Relaxed structures: La2PbHfO6

Hydrostatic pressure was applied to La2PbHfO6. The atoms and the lattice relaxed at each pressure.

La2PbHfO6 (R-3), at 2 GPa, relaxed in PBE (VASP):
{"group": "R-3", "cell": {"a": 6.176, "c": 14.707}, "sites": [["Hf", "3a", 0, 0, 0], ["La", "6c", 0, 0, 0.2245], ["O", "18f", 0.0088, 0.2729, 0.0866], ["Pb", "3b", 0, 0, 0.5]]}

La2PbHfO6 (R-3), at 4 GPa, relaxed in PBE (VASP):
{"group": "R-3", "cell": {"a": 6.151, "c": 14.525}, "sites": [["Hf", "3a", 0, 0, 0], ["La", "6c", 0, 0, 0.2269], ["O", "18f", 0.0105, 0.275, 0.0866], ["Pb", "3b", 0, 0, 0.5]]}

La2PbHfO6 (R-3), at 8 GPa, relaxed in PBE (VASP):
{"group": "R-3", "cell": {"a": 6.108, "c": 14.186}, "sites": [["Hf", "3a", 0, 0, 0], ["La", "6c", 0, 0, 0.2314], ["O", "18f", 0.0133, 0.2784, 0.0866], ["Pb", "3b", 0, 0, 0.5]]}
